Computed properties of Ni5Zn2As (I4/mmm)

The starting structure is a calculated one from the Alexandria database (agm005963718).

How was it computed?
r2SCAN: meta-GGA DFT (our DFT code), gave the structure
HSE06: hybrid DFT (our DFT code), at the r2SCAN geometry
PBEsol: plane-wave DFT (our DFT code), relaxed for itself
PET-OMat-S: machine-learned potential, relaxed for itself

Computing times, on virtual CPUs of a shared Intel Xeon server
Method | k-points | One run
r2SCAN (our DFT code) | 9×9×9 | 81 s on 2 CPUs
r2SCAN (VASP) | 9×9×9 | not given
PBEsol (our DFT code) | 9×9×9 | 72 s on 1 CPU
rMS-RPBEl (VASP) | 9×9×9 | not given
r2SCAN+rVV10 (our DFT code) | 9×9×9 | 88 s on 1 CPU
HSE06 (our DFT code) | 9×9×9 | 1.9 min on 12 CPUs
HSE12s (our DFT code) | 9×9×9 | 2.9 min on 12 CPUs
PET-OMat-S | n/a | under 1 s on 1 CPU
PBEsol+DMFT (w2dynamics) | 10×10×10 | not given
One run is the wall time to compute the 8-atom cell from scratch, at fixed geometry with those k-points, plus any analysis of its bands, orbitals and charges, which differs between methods. DMFT's k-points and times are for primitive cells, which can have fewer atoms, and one run covers its bands and all the iterations of its loop.

The properties listed below are for a state with no moment on Ni. HSE06 tends to make a metal's bands too wide and its moments too large, so a GGA is often nearer to measurement. The density of states is a broadened average over interpolated bands, and can be 20% or more from the value at the Fermi level itself.

Where are the atoms?
The crystal is tetragonal (I4/mmm). Its primitive cell in POSCAR format:
Ni5Zn2As
1.0
-3.6327 0 0
0 3.6327 0
1.8163 -1.8163 -6.9055
Ni Zn As
5 2 1
Direct
0 0 0
0.8775 0.3775 0.755
0.1225 0.6225 0.245
0.3775 0.8775 0.755
0.6225 0.1225 0.245
0.7537 0.7537 0.5074
0.2463 0.2463 0.4926
0.5 0.5 0

What is known of its stability?
At 0 K, PBEsol finds no imaginary vibration at the zone centre.

What does the calculation predict?
Property | Method and value
Formation energy (eV/atom) | r2SCAN gives −0.168, PBEsol gives −0.220, PET-OMat-S gives −0.196
Volume per atom (Å³) | r2SCAN gives 11.39, PBEsol gives 11.29, PET-OMat-S gives 11.76
Bulk modulus (GPa) | PBEsol gives 189, PET-OMat-S gives 162
Density of states at E_F (states/eV per atom) | r2SCAN gives 0.75, HSE06 gives 0.37, PBEsol gives 0.78
Shear modulus (GPa) | PBEsol gives 67, PET-OMat-S gives 60
Debye temperature from elasticity (K) | PBEsol gives 404, PET-OMat-S gives 384

It has no band gap in r2SCAN, and the states at the Fermi level are mainly Ni d. It has none in HSE06 or HSE12s either. Dynamical mean-field theory (PBEsol+DMFT in w2dynamics; U = 8.5 eV and J = 0.93 eV on Ni d; a static U of 2 eV on As p) describes the paramagnet at 600 K. Such results depend on U and J, and some true Mott insulators stay metals. The paramagnet is a Fermi liquid. It has a mass enhancement of 1.5 and no large unscreened d moment.